VNbC2 (Pmm2)

This crystal was derived from WMoC2 (Pmm2) by replacing Mo by Nb, then replacing W by V.

Structure relaxed by r2SCAN in our DFT code. Also run on that structure: RPA@r2SCAN (VASP). Relaxed separately: the hybrid HSE06 (our DFT code) and PBEsol (our DFT code).

Computing times, on virtual CPUs of a shared AMD EPYC server
Method | k-points | One run
r2SCAN (our DFT code) | 14×14×8 | 60 s on 1 CPU
PBEsol (our DFT code) | 14×14×8 | 38 s on 1 CPU
r2SCAN+rVV10 (our DFT code) | 14×14×8 | 40 s on 1 CPU
MS-PBEl (VASP) | 14×14×8 | not given
HSE06 (our DFT code) | 11×11×7 | 66 s on 2 CPUs
RPA@r2SCAN (VASP) | n/a | not given
One run is the wall time to compute the 4-atom cell from scratch, at fixed geometry with those k-points, plus any analysis of its bands, orbitals and charges, which differs between methods. The RPA's time for a cell covers about twenty starts of its program, on the primitive cell and several k-meshes, which count as one run.

The formation energy's elemental references include diamond-cubic C. The RPA's numerical error is about 5 meV per atom in a crystal with a clear gap and 15 in one without, or at times three times that, so it doesn't resolve smaller differences. HSE06 tends to make a metal's bands too wide and its moments too large, so a GGA is often nearer to measurement. The density of states is a broadened average over interpolated bands, and can be 20% or more from the value at the Fermi level itself.

Property | Method and value
Formation energy (eV/atom) | r2SCAN gives −0.162, HSE06 gives −0.120, PBEsol gives −0.124, RPA@r2SCAN gives −0.098
Volume per atom (Å³) | r2SCAN gives 10.44, HSE06 gives 10.23, PBEsol gives 10.21
Bulk modulus (GPa) | PBEsol gives 286
Density of states at E_F (states/eV per atom) | r2SCAN gives 0.90, HSE06 gives 0.55, PBEsol gives 0.97
Shear modulus (GPa) | PBEsol gives 79
Debye temperature from elasticity (K) | PBEsol gives 525

It has no band gap in r2SCAN, and the states at the Fermi level are mainly V d and Nb d. It has none in HSE06 either. The machine-learned potential MACE-MPA-0 disagrees on the shear modulus, giving 99 GPa.

At 0 K, r2SCAN finds no imaginary vibration at the zone centre, though HSE06 finds it unstable against strain.

The crystal is orthorhombic (Pmm2). Its primitive cell in fractional coordinates:
a, b, c = 2.766, 2.956, 5.106 Å; α, β, γ = 90°, 90°, 90°
C 0.5 0 0.3151
C 0.5 0.5 0.8501
Nb 0 0.5 0.501
V 0 0 0.9982